Relaxed structures: Sc5Ge3

In Sc5Ge3, every Ge atom was replaced by Si, Ru, Sn or Pb. Each began in the structure of Sc5Ge3, and the atoms and the lattice relaxed within its symmetry.

Sc5Ge3 (P63/mcm), relaxed in PBE (Quantum ESPRESSO):
{"group": "P6_3/mcm", "cell": {"a": 7.971, "c": 5.904}, "sites": [["Ge", "6g", 0, 0.3939, 0.75], ["Sc", "4d", "1/3", "2/3", 0], ["Sc", "6g", 0, 0.2406, 0.25]]}

Sc5Si3 (P63/mcm), relaxed in PBE (Quantum ESPRESSO):
{"group": "P6_3/mcm", "cell": {"a": 7.897, "c": 5.827}, "sites": [["Sc", "4d", "1/3", "2/3", 0], ["Sc", "6g", 0, 0.2421, 0.25], ["Si", "6g", 0, 0.395, 0.75]]}

Sc5Ru3 (P63/mcm), relaxed in PBE (Quantum ESPRESSO):
{"group": "P6_3/mcm", "cell": {"a": 7.757, "c": 5.85}, "sites": [["Ru", "6g", 0, 0.3969, 0.75], ["Sc", "4d", "1/3", "2/3", 0], ["Sc", "6g", 0, 0.2587, 0.25]]}

Sc5Sn3 (P63/mcm), relaxed in PBE (Quantum ESPRESSO):
{"group": "P6_3/mcm", "cell": {"a": 8.455, "c": 6.098}, "sites": [["Sc", "4d", "1/3", "2/3", 0], ["Sc", "6g", 0, 0.2361, 0.25], ["Sn", "6g", 0, 0.3947, 0.75]]}

Sc5Pb3 (P63/mcm), relaxed in PBE (Quantum ESPRESSO):
{"group": "P6_3/mcm", "cell": {"a": 8.567, "c": 6.197}, "sites": [["Pb", "6g", 0, 0.3938, 0.75], ["Sc", "4d", "1/3", "2/3", 0], ["Sc", "6g", 0, 0.2343, 0.25]]}

Sc5Si3 (P63/mcm), held on the lattice of Sc5Ge3, relaxed in PBE (Quantum ESPRESSO):
{"group": "P6_3/mcm", "cell": {"a": 7.97, "c": 5.904}, "sites": [["Sc", "4d", "1/3", "2/3", 0], ["Sc", "6g", 0, 0.2432, 0.25], ["Si", "6g", 0, 0.3944, 0.75]]}
